Relaxed structures: BaPd2SnSb

Films of BaPd2SnSb with (100) faces were cut to different thicknesses. Each has the bulk's composition, and bare surfaces. Indices refer to the conventional cell of the ordered crystal (P4/nmm). The in-plane lattice was held at the bulk's, and all atoms relaxed.

The (100) surface of BaPd2SnSb (P4/nmm), 4.7 Å film, relaxed in r2SCAN:
10
Lattice="4.7119 0 0 0 10.9661 0 0 0 15.3309" pbc="T T F"
Sb 2.356 9.688 6.232
Ba 2.356 2.59 6.442
Sn 0 5.659 6.47
Pd 2.356 7.072 6.835
Pd 0 10.739 6.906
Pd 2.356 0.227 8.425
Pd 0 3.894 8.496
Sn 2.356 5.307 8.861
Ba 0 8.377 8.889
Sb 0 1.278 9.098

The (100) surface of BaPd2SnSb (P4/nmm), 4.7 Å film, relaxed in PBEsol:
10
Lattice="4.6618 0 0 0 10.8378 0 0 0 15.3309" pbc="T T F"
Sb 2.331 9.573 6.225
Ba 2.331 2.523 6.472
Sn 0 5.647 6.473
Pd 2.331 7.003 6.876
Pd 0 10.64 6.892
Pd 2.331 0.198 8.439
Pd 0 3.835 8.454
Sn 2.331 5.191 8.858
Ba 0 8.315 8.859
Sb 0 1.265 9.106

The (100) surface of BaPd2SnSb (P4/nmm), 7.0 Å film, relaxed in r2SCAN:
15
Lattice="4.7119 0 0 0 10.9661 0 0 0 17.6618" pbc="T T F"
Ba 2.356 2.562 6.34
Sb 2.356 9.706 6.386
Sn 0 5.54 6.514
Pd 2.356 6.94 6.724
Pd 0 10.865 6.77
Pd 2.356 0.027 8.831
Sb 0 1.459 8.831
Pd 0 4.06 8.831
Sn 2.356 5.334 8.831
Ba 0 8.343 8.831
Pd 2.356 6.94 10.938
Pd 0 10.865 10.892
Sn 0 5.54 11.148
Ba 2.356 2.562 11.322
Sb 2.356 9.706 11.276

The (100) surface of BaPd2SnSb (P4/nmm), 7.0 Å film, relaxed in PBEsol:
15
Lattice="4.6618 0 0 0 10.8378 0 0 0 17.6618" pbc="T T F"
Ba 2.331 2.533 6.394
Sb 2.331 9.569 6.403
Sn 0 5.487 6.513
Pd 2.331 6.869 6.716
Pd 0 10.725 6.791
Pd 2.331 0.02 8.831
Sb 0 1.452 8.831
Pd 0 4.026 8.831
Sn 2.331 5.285 8.831
Ba 0 8.242 8.831
Pd 2.331 6.869 10.946
Pd 0 10.725 10.871
Sn 0 5.487 11.149
Ba 2.331 2.533 11.268
Sb 2.331 9.569 11.258

The (100) surface of BaPd2SnSb (P4/nmm), 9.3 Å film, relaxed in r2SCAN:
20
Lattice="4.7119 0 0 0 10.9661 0 0 0 19.9927" pbc="T T F"
Sb 2.356 9.688 6.28
Ba 2.356 2.6 6.441
Sn 0 5.515 6.426
Pd 2.356 6.927 6.567
Pd 0 10.856 6.824
Pd 2.356 0.067 8.59
Ba 0 8.325 8.719
Pd 0 4.099 8.814
Sn 2.356 5.475 8.797
Sb 0 1.386 8.984
Sb 2.356 9.58 11.008
Sn 0 5.492 11.195
Pd 2.356 6.867 11.179
Ba 2.356 2.642 11.274
Pd 0 10.899 11.403
Pd 2.356 0.11 13.168
Pd 0 4.039 13.426
Sn 2.356 5.451 13.567
Ba 0 8.366 13.552
Sb 0 1.278 13.713

The (100) surface of BaPd2SnSb (P4/nmm), 9.3 Å film, relaxed in PBEsol:
20
Lattice="4.6618 0 0 0 10.8378 0 0 0 19.9927" pbc="T T F"
Sb 2.331 9.55 6.309
Sn 0 5.457 6.448
Ba 2.331 2.564 6.51
Pd 2.331 6.849 6.586
Pd 0 10.722 6.85
Pd 2.331 0.049 8.606
Ba 0 8.221 8.732
Pd 0 4.036 8.811
Sn 2.331 5.413 8.82
Sb 0 1.364 9.01
Sb 2.331 9.474 10.983
Sn 0 5.425 11.173
Pd 2.331 6.801 11.182
Ba 2.331 2.617 11.261
Pd 0 10.789 11.387
Pd 2.331 0.116 13.142
Pd 0 3.989 13.407
Sn 2.331 5.381 13.545
Ba 0 8.274 13.483
Sb 0 1.288 13.684
